Relaxed structures: SrCu2O2

A uniaxial stress strained SrCu2O2 along [110]. Positive strain is tensile. The atoms and the rest of the lattice relaxed, so that the only stress is the imposed one.

SrCu2O2 (I41/amd), relaxed in r2SCAN+D4 (our DFT code):
{"group": "I4_1/amd", "origin": 2, "cell": {"a": 5.427, "c": 9.79}, "sites": [["Cu", "8c", 0, 0, 0], ["O", "8e", 0, 0.25, 0.1256], ["Sr", "4b", 0, 0.25, 0.375]]}

SrCu2O2 (I41/amd), -1.6% uniaxial strain along [110], relaxed in r2SCAN (our DFT code):
{"group": "Fddd", "origin": 2, "cell": {"a": 7.597, "b": 7.769, "c": 9.828}, "sites": [["Cu", "16c", 0, 0, 0], ["O", "16g", 0.125, 0.125, 0.3753], ["Sr", "8b", 0.125, 0.125, 0.625]]}

SrCu2O2 (I41/amd), -1.6% uniaxial strain along [110], relaxed in PBEsol (our DFT code):
{"group": "Fddd", "origin": 2, "cell": {"a": 7.54, "b": 7.712, "c": 9.767}, "sites": [["Cu", "16c", 0, 0, 0], ["O", "16g", 0.125, 0.125, 0.3763], ["Sr", "8b", 0.125, 0.125, 0.625]]}

SrCu2O2 (I41/amd), -1.6% uniaxial strain along [110], relaxed in r2SCAN+D4 (our DFT code):
{"group": "Fddd", "origin": 2, "cell": {"a": 7.553, "b": 7.726, "c": 9.822}, "sites": [["Cu", "16c", 0, 0, 0], ["O", "16g", 0.125, 0.125, 0.376], ["Sr", "8b", 0.125, 0.125, 0.625]]}

SrCu2O2 (I41/amd), -1.6% uniaxial strain along [110], relaxed in LDA (SIESTA):
{"group": "Fddd", "origin": 2, "cell": {"a": 7.359, "b": 7.537, "c": 9.793}, "sites": [["Cu", "16c", 0, 0, 0], ["O", "16g", 0.125, 0.125, 0.3794], ["Sr", "8b", 0.125, 0.125, 0.625]]}

SrCu2O2 (I41/amd), -0.8% uniaxial strain along [110], relaxed in r2SCAN (our DFT code):
{"group": "Fddd", "origin": 2, "cell": {"a": 7.658, "b": 7.744, "c": 9.812}, "sites": [["Cu", "16c", 0, 0, 0], ["O", "16g", 0.125, 0.125, 0.3751], ["Sr", "8b", 0.125, 0.125, 0.625]]}

SrCu2O2 (I41/amd), -0.8% uniaxial strain along [110], relaxed in PBEsol (our DFT code):
{"group": "Fddd", "origin": 2, "cell": {"a": 7.601, "b": 7.687, "c": 9.75}, "sites": [["Cu", "16c", 0, 0, 0], ["O", "16g", 0.125, 0.125, 0.3761], ["Sr", "8b", 0.125, 0.125, 0.625]]}

SrCu2O2 (I41/amd), -0.8% uniaxial strain along [110], relaxed in r2SCAN+D4 (our DFT code):
{"group": "Fddd", "origin": 2, "cell": {"a": 7.614, "b": 7.7, "c": 9.806}, "sites": [["Cu", "16c", 0, 0, 0], ["O", "16g", 0.125, 0.125, 0.3758], ["Sr", "8b", 0.125, 0.125, 0.625]]}

SrCu2O2 (I41/amd), -0.8% uniaxial strain along [110], relaxed in LDA (SIESTA):
{"group": "Fddd", "origin": 2, "cell": {"a": 7.419, "b": 7.506, "c": 9.781}, "sites": [["Cu", "16c", 0, 0, 0], ["O", "16g", 0.125, 0.125, 0.3792], ["Sr", "8b", 0.125, 0.125, 0.625]]}

SrCu2O2 (I41/amd), +0.8% uniaxial strain along [110], relaxed in r2SCAN (our DFT code):
{"group": "Fddd", "origin": 2, "cell": {"a": 7.696, "b": 7.782, "c": 9.778}, "sites": [["Cu", "16d", 0, 0, 0.5], ["O", "16g", 0.125, 0.125, 0.3753], ["Sr", "8a", 0.125, 0.125, 0.125]]}

SrCu2O2 (I41/amd), +0.8% uniaxial strain along [110], relaxed in PBEsol (our DFT code):
{"group": "Fddd", "origin": 2, "cell": {"a": 7.639, "b": 7.724, "c": 9.717}, "sites": [["Cu", "16d", 0, 0, 0.5], ["O", "16g", 0.125, 0.125, 0.3743], ["Sr", "8a", 0.125, 0.125, 0.125]]}

SrCu2O2 (I41/amd), +0.8% uniaxial strain along [110], relaxed in r2SCAN+D4 (our DFT code):
{"group": "Fddd", "origin": 2, "cell": {"a": 7.651, "b": 7.737, "c": 9.773}, "sites": [["Cu", "16d", 0, 0, 0.5], ["O", "16g", 0.125, 0.125, 0.3746], ["Sr", "8a", 0.125, 0.125, 0.125]]}

SrCu2O2 (I41/amd), +0.8% uniaxial strain along [110], relaxed in LDA (SIESTA):
{"group": "Fddd", "origin": 2, "cell": {"a": 7.449, "b": 7.538, "c": 9.753}, "sites": [["Cu", "16d", 0, 0, 0.5], ["O", "16g", 0.125, 0.125, 0.3711], ["Sr", "8a", 0.125, 0.125, 0.125]]}

SrCu2O2 (I41/amd), +1.6% uniaxial strain along [110], relaxed in r2SCAN (our DFT code):
{"group": "Fddd", "origin": 2, "cell": {"a": 7.673, "b": 7.844, "c": 9.76}, "sites": [["Cu", "16d", 0, 0, 0.5], ["O", "16g", 0.125, 0.125, 0.3755], ["Sr", "8a", 0.125, 0.125, 0.125]]}

SrCu2O2 (I41/amd), +1.6% uniaxial strain along [110], relaxed in PBEsol (our DFT code):
{"group": "Fddd", "origin": 2, "cell": {"a": 7.617, "b": 7.785, "c": 9.7}, "sites": [["Cu", "16d", 0, 0, 0.5], ["O", "16g", 0.125, 0.125, 0.3746], ["Sr", "8a", 0.125, 0.125, 0.125]]}

SrCu2O2 (I41/amd), +1.6% uniaxial strain along [110], relaxed in r2SCAN+D4 (our DFT code):
{"group": "Fddd", "origin": 2, "cell": {"a": 7.627, "b": 7.798, "c": 9.756}, "sites": [["Cu", "16d", 0, 0, 0.5], ["O", "16g", 0.125, 0.125, 0.3748], ["Sr", "8a", 0.125, 0.125, 0.125]]}

SrCu2O2 (I41/amd), +1.6% uniaxial strain along [110], relaxed in LDA (SIESTA):
{"group": "Fddd", "origin": 2, "cell": {"a": 7.423, "b": 7.598, "c": 9.74}, "sites": [["Cu", "16d", 0, 0, 0.5], ["O", "16g", 0.125, 0.125, 0.3713], ["Sr", "8a", 0.125, 0.125, 0.125]]}

SrCu2O2 (I41/amd), +1.6% uniaxial strain along [110], other dimensions held, relaxed in r2SCAN (our DFT code):
{"group": "Fddd", "origin": 2, "cell": {"a": 7.72, "b": 7.844, "c": 9.795}, "sites": [["Cu", "16d", 0, 0, 0.5], ["O", "16g", 0.125, 0.125, 0.376], ["Sr", "8a", 0.125, 0.125, 0.125]]}

SrCu2O2 (I41/amd), +1.6% uniaxial strain along [110], other dimensions held, relaxed in PBEsol (our DFT code):
{"group": "Fddd", "origin": 2, "cell": {"a": 7.663, "b": 7.785, "c": 9.734}, "sites": [["Cu", "16d", 0, 0, 0.5], ["O", "16g", 0.125, 0.125, 0.375], ["Sr", "8a", 0.125, 0.125, 0.125]]}

SrCu2O2 (I41/amd), +1.6% uniaxial strain along [110], other dimensions held, relaxed in r2SCAN+D4 (our DFT code):
{"group": "Fddd", "origin": 2, "cell": {"a": 7.675, "b": 7.798, "c": 9.79}, "sites": [["Cu", "16d", 0, 0, 0.5], ["O", "16g", 0.125, 0.125, 0.3753], ["Sr", "8a", 0.125, 0.125, 0.125]]}

SrCu2O2 (I41/amd), +1.6% uniaxial strain along [110], other dimensions held, relaxed in LDA (SIESTA):
{"group": "Fddd", "origin": 2, "cell": {"a": 7.479, "b": 7.598, "c": 9.768}, "sites": [["Cu", "16d", 0, 0, 0.5], ["O", "16g", 0.125, 0.125, 0.3718], ["Sr", "8a", 0.125, 0.125, 0.125]]}
